CuAgWS4 (I222)

This crystal was derived from Cu2WS4 (I-42m) by replacing 50% of the Cu by Ag in an ordered pattern.

The geometry is from r2SCAN+rVV10 (our DFT code, 500 eV cutoff) under symmetry constraints. Single-point runs followed with the hybrid HSE06 (VASP). Values from rVV10 (our DFT code) follow a separate relaxation.

Computing times, on virtual CPUs of a shared AMD EPYC server
Method | k-points | One run
r2SCAN+rVV10 (our DFT code) | 7×7×7 | 1.7 min on 1 CPU
r2SCAN+rVV10 (VASP) | 7×7×7 | not given
rVV10 (our DFT code) | 7×7×7 | 56 s on 1 CPU
r2SCAN+rVV10 (VASP, second run) | 7×7×7 | not given
HSE06 (VASP) | 4×4×4 | not given
DD-r2SCANH (VASP) | 4×4×4 | not given
One run is the wall time to compute the 7-atom cell from scratch, at fixed geometry with those k-points, plus any analysis of its bands, orbitals and charges, which differs between methods. One run of DD-r2SCANH (VASP) leaves out the run for its permittivity.

Spin-orbit coupling is left out of the properties listed below, though the crystal holds W. The formation energy's elemental references include the S8 molecule.

The crystal is orthorhombic, I222 (No. 23), with a = 5.438 Å, b = 5.862 Å, c = 9.865 Å. Its sites are S 8k (0.242, 0.209, 0.135); Ag 2d (0, 1/2, 0); Cu 2b (1/2, 0, 0); W 2a (0, 0, 0).

Property | r2SCAN+rVV10 | HSE06 | rVV10
Band gap (eV) | 1.54 | 2.29 | 1.34
Formation energy (eV/atom) | −0.504 | n/a | −0.469
Volume per atom (Å³) | 22.47 | n/a | 23.14
Bulk modulus (GPa) | n/a | n/a | 29
Harmonic-mean electron mass (m_e) | 1.469 | n/a | 1.499
Harmonic-mean hole mass (m_e) | 0.97 | n/a | 1.01

In r2SCAN+rVV10 the gap is indirect; the valence edge is mainly S p and Cu d; the conduction edge is mainly W d. Local-orbital LDA in the program SIESTA disagrees on the harmonic-mean electron mass, giving 0.517 m_e. LDA in the program GPAW disagrees on the harmonic-mean electron mass, giving 0.616 m_e.

At 0 K, r2SCAN+rVV10 finds no imaginary vibration at the zone centre. Its r2SCAN+rVV10 energy of mixing from Cu2WS4 and Ag2WS4 in the I-42m structure is −6 meV/atom.